Relaxed structures: GaAlNP

In GaAlNP, every Ga atom was replaced by As or Sb. Each began in the structure of GaAlNP, and the atoms and the lattice relaxed within its symmetry.

SbAlNP (R3m), held on the lattice of GaAlNP, relaxed in PBE (VASP):
{"group": "R3m", "cell": {"a": 3.55, "c": 17.537}, "sites": [["Al", "3a", 0, 0, 0.5147], ["N", "3a", 0, 0, 0.6226], ["P", "3a", 0, 0, 0.1281], ["Sb", "3a", 0, 0, 0.9846]]}
